Relaxed structures: Mo4Se7S

In Mo4Se7S, one Se atom in 14 (site 3 of 3) was replaced by N, As or I. All runs used one cell of 24 atoms, in which the atoms and the lattice relaxed.

Mo4Se7S (R3m), relaxed in r2SCAN+D3(BJ) (VASP):
{"group": "R3m", "cell": {"a": 6.576, "c": 19.394}, "sites": [["Mo", "3a", 0, 0, 0.8323], ["Mo", "9b", 0.0033, 0.5017, 0.8325], ["S", "3a", 0, 0, 0.0884], ["Se", "3a", 0, 0, 0.2529], ["Se", "9b", 0.0002, 0.5001, 0.0801], ["Se", "9b", 0.1667, 0.3334, 0.5846]]}

Mo4Se7S (R3m), relaxed in rev-vdW-DF2 (VASP):
{"group": "R3m", "cell": {"a": 6.578, "c": 19.4}, "sites": [["Mo", "3a", 0, 0, 0.6677], ["Mo", "9b", 0.1683, 0.3366, 0.0009], ["S", "3a", 0, 0, 0.4123], ["Se", "3a", 0, 0, 0.2462], ["Se", "9b", 0.0001, 0.5, 0.2478], ["Se", "9b", 0.1668, 0.3335, 0.7542]]}

Mo4Se7S (R3m), relaxed in optPBE-vdW (VASP):
{"group": "R3m", "cell": {"a": 6.655, "c": 20.039}, "sites": [["Mo", "3a", 0, 0, 0.6677], ["Mo", "9b", 0.1684, 0.3368, 0.0009], ["S", "3a", 0, 0, 0.4098], ["Se", "3a", 0, 0, 0.2487], ["Se", "9b", 0.1667, 0.3334, 0.5837], ["Se", "9b", 0.1668, 0.3336, 0.7516]]}

Mo4Se7S (R3m), relaxed in HSE06+D3(BJ) (VASP):
{"group": "R3m", "cell": {"a": 6.441, "c": 18.55}, "sites": [["Mo", "3a", 0, 0, 0.8323], ["Mo", "9b", 0.0029, 0.5015, 0.8324], ["S", "3a", 0, 0, 0.0849], ["Se", "3a", 0, 0, 0.2563], ["Se", "9b", 0.0002, 0.5001, 0.0765], ["Se", "9b", 0.1669, 0.3337, 0.5883]]}

N substituting for Se (site 3 of 3) in Mo4Se7S (R3m), 1 in 14, relaxed in r2SCAN+D3(BJ) (VASP):
{"group": "R3m", "cell": {"a": 6.534, "c": 38.491}, "sites": [["Mo", "3a", 0, 0, 0.1688], ["Mo", "3a", 0, 0, 0.6657], ["Mo", "9b", 0.1684, 0.3368, 0.9994], ["Mo", "9b", 0.1799, 0.3598, 0.5015], ["N", "3a", 0, 0, 0.8601], ["S", "3a", 0, 0, 0.2937], ["S", "3a", 0, 0, 0.7906], ["Se", "3a", 0, 0, 0.3769], ["Se", "9b", 0.0003, 0.5001, 0.3759], ["Se", "9b", 0.1675, 0.335, 0.1259], ["Se", "9b", 0.1678, 0.3357, 0.6226], ["Se", "9b", 0.168, 0.3361, 0.2113]]}

N substituting for Se (site 3 of 3) in Mo4Se7S (R3m), 1 in 14, relaxed in rev-vdW-DF2 (VASP):
{"group": "R3m", "cell": {"a": 6.536, "c": 38.482}, "sites": [["Mo", "3a", 0, 0, 0.1656], ["Mo", "3a", 0, 0, 0.6688], ["Mo", "9b", 0.1684, 0.3368, 0.4994], ["Mo", "9b", 0.1796, 0.3591, 0.0015], ["N", "3a", 0, 0, 0.3603], ["S", "3a", 0, 0, 0.2904], ["S", "3a", 0, 0, 0.7933], ["Se", "3a", 0, 0, 0.8774], ["Se", "9b", 0.0003, 0.5002, 0.8764], ["Se", "9b", 0.1675, 0.335, 0.6254], ["Se", "9b", 0.168, 0.3359, 0.1221], ["Se", "9b", 0.168, 0.336, 0.7118]]}

N substituting for Se (site 3 of 3) in Mo4Se7S (R3m), 1 in 14, relaxed in optPBE-vdW (VASP):
{"group": "R3m", "cell": {"a": 6.609, "c": 39.782}, "sites": [["Mo", "3a", 0, 0, 0.3344], ["Mo", "3a", 0, 0, 0.8312], ["Mo", "9b", 0.0035, 0.5018, 0.334], ["Mo", "9b", 0.0269, 0.5135, 0.8318], ["N", "3a", 0, 0, 0.1406], ["S", "3a", 0, 0, 0.2085], ["S", "3a", 0, 0, 0.7055], ["Se", "3a", 0, 0, 0.624], ["Se", "9b", 0.0016, 0.5008, 0.2066], ["Se", "9b", 0.002, 0.501, 0.71], ["Se", "9b", 0.0027, 0.5014, 0.1227], ["Se", "9b", 0.1667, 0.3334, 0.9584]]}

As substituting for Se (site 3 of 3) in Mo4Se7S (R3m), 1 in 14, relaxed in r2SCAN+D3(BJ) (VASP):
{"group": "R3m", "cell": {"a": 6.604, "c": 37.845}, "sites": [["As", "3a", 0, 0, 0.6217], ["Mo", "3a", 0, 0, 0.3324], ["Mo", "3a", 0, 0, 0.8352], ["Mo", "9b", 0.0034, 0.5017, 0.835], ["Mo", "9b", 0.0042, 0.5021, 0.3325], ["S", "3a", 0, 0, 0.2076], ["S", "3a", 0, 0, 0.7053], ["Se", "3a", 0, 0, 0.1237], ["Se", "9b", 0.0007, 0.5004, 0.6226], ["Se", "9b", 0.0016, 0.5008, 0.2119], ["Se", "9b", 0.1669, 0.3338, 0.458], ["Se", "9b", 0.1677, 0.3354, 0.0429]]}

As substituting for Se (site 3 of 3) in Mo4Se7S (R3m), 1 in 14, relaxed in rev-vdW-DF2 (VASP):
{"group": "R3m", "cell": {"a": 6.606, "c": 37.792}, "sites": [["As", "3a", 0, 0, 0.3791], ["Mo", "3a", 0, 0, 0.1647], ["Mo", "3a", 0, 0, 0.6677], ["Mo", "9b", 0.1684, 0.3367, 0.4982], ["Mo", "9b", 0.1685, 0.337, 0.0008], ["S", "3a", 0, 0, 0.2944], ["S", "3a", 0, 0, 0.7918], ["Se", "3a", 0, 0, 0.8768], ["Se", "9b", 0.0005, 0.5003, 0.8759], ["Se", "9b", 0.0019, 0.5009, 0.2899], ["Se", "9b", 0.167, 0.3341, 0.7114], ["Se", "9b", 0.1676, 0.3351, 0.1208]]}

As substituting for Se (site 3 of 3) in Mo4Se7S (R3m), 1 in 14, relaxed in optPBE-vdW (VASP):
{"group": "R3m", "cell": {"a": 6.68, "c": 39.166}, "sites": [["As", "3a", 0, 0, 0.6222], ["Mo", "3a", 0, 0, 0.3321], ["Mo", "3a", 0, 0, 0.8354], ["Mo", "9b", 0.0035, 0.5018, 0.8352], ["Mo", "9b", 0.0044, 0.5022, 0.3324], ["S", "3a", 0, 0, 0.2069], ["S", "3a", 0, 0, 0.7042], ["Se", "3a", 0, 0, 0.1248], ["Se", "9b", 0.0006, 0.5003, 0.6232], ["Se", "9b", 0.0014, 0.5007, 0.2113], ["Se", "9b", 0.1668, 0.3336, 0.4591], ["Se", "9b", 0.1677, 0.3354, 0.0419]]}

As substituting for Se (site 3 of 3) in Mo4Se7S (R3m), 1 in 14, relaxed in HSE06+D3(BJ) (VASP):
{"group": "R3m", "cell": {"a": 6.466, "c": 36.083}, "sites": [["As", "3a", 0, 0, 0.8803], ["Mo", "3a", 0, 0, 0.1674], ["Mo", "3a", 0, 0, 0.6648], ["Mo", "9b", 0.1682, 0.3364, 0.9985], ["Mo", "9b", 0.1683, 0.3366, 0.5006], ["S", "3a", 0, 0, 0.2907], ["S", "3a", 0, 0, 0.7927], ["Se", "3a", 0, 0, 0.3784], ["Se", "9b", 0.001, 0.5005, 0.3775], ["Se", "9b", 0.0018, 0.5009, 0.7883], ["Se", "9b", 0.1671, 0.3342, 0.2125], ["Se", "9b", 0.1679, 0.3358, 0.6196]]}

I substituting for Se (site 3 of 3) in Mo4Se7S (R3m), 1 in 14, relaxed in r2SCAN+D3(BJ) (VASP):
{"group": "R3m", "cell": {"a": 6.6, "c": 39.383}, "sites": [["I", "3a", 0, 0, 0.6174], ["Mo", "3a", 0, 0, 0.3356], ["Mo", "3a", 0, 0, 0.8325], ["Mo", "9b", 0.0035, 0.5018, 0.8326], ["Mo", "9b", 0.1689, 0.3377, 0.6692], ["S", "3a", 0, 0, 0.2041], ["S", "3a", 0, 0, 0.7057], ["Se", "3a", 0, 0, 0.1232], ["Se", "9b", 0.0002, 0.5001, 0.1239], ["Se", "9b", 0.0008, 0.5004, 0.7114], ["Se", "9b", 0.1667, 0.3334, 0.9602], ["Se", "9b", 0.1673, 0.3347, 0.5413]]}

I substituting for Se (site 3 of 3) in Mo4Se7S (R3m), 1 in 14, relaxed in rev-vdW-DF2 (VASP):
{"group": "R3m", "cell": {"a": 6.592, "c": 39.427}, "sites": [["I", "3a", 0, 0, 0.6172], ["Mo", "3a", 0, 0, 0.3357], ["Mo", "3a", 0, 0, 0.8325], ["Mo", "9b", 0.0037, 0.5019, 0.8326], ["Mo", "9b", 0.1671, 0.3342, 0.6692], ["S", "3a", 0, 0, 0.2045], ["S", "3a", 0, 0, 0.7065], ["Se", "3a", 0, 0, 0.1226], ["Se", "9b", 0.0001, 0.5, 0.1234], ["Se", "9b", 0.0014, 0.5007, 0.7118], ["Se", "9b", 0.1668, 0.3336, 0.9596], ["Se", "9b", 0.1673, 0.3346, 0.5418]]}

I substituting for Se (site 3 of 3) in Mo4Se7S (R3m), 1 in 14, relaxed in optPBE-vdW (VASP):
{"group": "R3m", "cell": {"a": 6.674, "c": 40.756}, "sites": [["I", "3a", 0, 0, 0.8821], ["Mo", "3a", 0, 0, 0.1642], ["Mo", "3a", 0, 0, 0.6675], ["Mo", "9b", 0.0007, 0.5003, 0.1641], ["Mo", "9b", 0.1685, 0.3371, 0.0008], ["S", "3a", 0, 0, 0.2969], ["S", "3a", 0, 0, 0.7948], ["Se", "3a", 0, 0, 0.3761], ["Se", "9b", 0.0002, 0.5001, 0.8722], ["Se", "9b", 0.0009, 0.5004, 0.2928], ["Se", "9b", 0.1668, 0.3335, 0.7086], ["Se", "9b", 0.1676, 0.3351, 0.1228]]}

I substituting for Se (site 3 of 3) in Mo4Se7S (R3m), 1 in 14, relaxed in HSE06+D3(BJ) (VASP):
{"group": "R3m", "cell": {"a": 6.458, "c": 37.597}, "sites": [["I", "3a", 0, 0, 0.3834], ["Mo", "3a", 0, 0, 0.1674], ["Mo", "3a", 0, 0, 0.6646], ["Mo", "9b", 0.0051, 0.5025, 0.6644], ["Mo", "9b", 0.1682, 0.3363, 0.5005], ["S", "3a", 0, 0, 0.2924], ["S", "3a", 0, 0, 0.7938], ["Se", "3a", 0, 0, 0.8785], ["Se", "9b", 0.0008, 0.5004, 0.3756], ["Se", "9b", 0.0023, 0.5011, 0.7899], ["Se", "9b", 0.1667, 0.3334, 0.2112], ["Se", "9b", 0.1669, 0.3338, 0.6202]]}
